Relaxed structures: TiVCu2

In TiVCu2, every V atom was replaced by Nb, Mo or W. Each began in the structure of TiVCu2, and the atoms and the lattice relaxed within its symmetry.

TiVCu2 (Pmm2), unstable to distortion according to a learned potential, relaxed in PBE (Quantum ESPRESSO):
{"group": "Pmm2", "cell": {"a": 2.611, "b": 4.543, "c": 4.547}, "sites": [["Cu", "1b", 0, 0.5, 0.1713], ["Cu", "1d", 0.5, 0.5, 0.6605], ["Ti", "1a", 0, 0, 0.8348], ["V", "1c", 0.5, 0, 0.3334]]}

TiNbCu2 (Pmm2), unstable to distortion according to a learned potential, relaxed in PBE (Quantum ESPRESSO):
{"group": "Pmm2", "cell": {"a": 2.73, "b": 4.646, "c": 4.683}, "sites": [["Cu", "1b", 0, 0.5, 0.1666], ["Cu", "1d", 0.5, 0.5, 0.6712], ["Nb", "1c", 0.5, 0, 0.3301], ["Ti", "1a", 0, 0, 0.8322]]}

TiWCu2 (Pmm2), unstable to distortion according to a learned potential, relaxed in PBE (Quantum ESPRESSO):
{"group": "Pmm2", "cell": {"a": 2.681, "b": 4.562, "c": 4.674}, "sites": [["Cu", "1b", 0, 0.5, 0.1718], ["Cu", "1d", 0.5, 0.5, 0.6613], ["Ti", "1a", 0, 0, 0.8335], ["W", "1c", 0.5, 0, 0.3333]]}

TiNbCu2 (Pmm2), held on the lattice of TiVCu2, relaxed in PBE (Quantum ESPRESSO):
{"group": "Pmm2", "cell": {"a": 2.622, "b": 4.544, "c": 4.532}, "sites": [["Cu", "1b", 0, 0.5, 0.1647], ["Cu", "1d", 0.5, 0.5, 0.6709], ["Nb", "1c", 0.5, 0, 0.3312], ["Ti", "1a", 0, 0, 0.8333]]}
